Relaxed structures: Ga2S2Te

In Ga2S2Te, one Ga atom in 12 was replaced by Cd or Sn. All runs used one cell of 30 atoms, in which the atoms and the lattice relaxed.

Cd substituting for Ga in Ga2S2Te (I41md), 1 in 12, spin-polarized, relaxed in PBEsol (GPAW):
30
Lattice="-7.1243 0 -0.0724 0 -7.0648 0 -3.4076 3.5324 15.3779" pbc="T T T"
S -5.446 0 1.305
S -1.807 0 1.321
Ga -7.193 -5.491 1.583
Ga -7.193 -1.573 1.583
Te -3.393 -3.532 2.335
S -7.221 -5.338 3.857
S -7.221 -1.727 3.857
Cd -5.404 -3.532 4.148
Ga -1.547 -3.532 4.126
Te -3.632 0 5.181
S -1.788 -3.532 6.439
S -5.257 -3.532 6.65
Ga -3.528 -5.073 6.814
Ga -3.528 -1.992 6.814
Te -6.904 0 7.674
S -3.372 -1.727 9.11
S -3.372 1.727 9.11
Ga -8.915 0 9.273
Ga -4.954 0 9.354
Te -6.946 -3.532 10.193
S -8.715 0 11.582
S -5.245 0 11.645
Ga -6.986 -1.577 11.849
Ga -6.986 1.577 11.849
Te -3.423 -3.532 12.789
S -7.007 -1.806 14.149
S -7.007 1.806 14.149
Ga -8.599 -3.532 14.391
Ga -5.417 -3.532 14.407
Te -10.524 0 15.288

Sn substituting for Ga in Ga2S2Te (I41md), 1 in 12, spin-polarized, relaxed in PBEsol (GPAW):
30
Lattice="-7.1219 0 -0.0303 0 -7.0788 0 -3.4966 3.5394 15.3866" pbc="T T T"
S -5.405 0 1.359
S -1.759 0 1.362
Ga -7.153 -5.507 1.595
Ga -7.153 -1.572 1.595
Te -3.268 -3.539 2.108
S -7.186 -5.309 3.902
S -7.186 -1.77 3.902
Ga -1.611 -3.539 4.051
Sn -5.336 -3.539 4.194
Te -3.661 0 5.204
S -1.968 -3.539 6.358
Ga -3.664 -5.102 6.85
S -5.429 -3.539 6.815
Ga -3.664 -1.976 6.85
Te -6.986 0 7.722
S -3.45 -1.73 9.136
S -3.45 1.73 9.136
Ga -8.987 0 9.325
Ga -5.035 0 9.397
Te -7.015 -3.539 10.237
S -8.781 0 11.633
S -5.313 0 11.686
Ga -7.053 -1.582 11.893
Ga -7.053 1.582 11.893
Te -3.492 -3.539 12.824
S -7.066 -1.812 14.195
S -7.066 1.812 14.195
Ga -8.652 -3.539 14.447
Ga -5.478 -3.539 14.448
Te -10.585 0 15.332
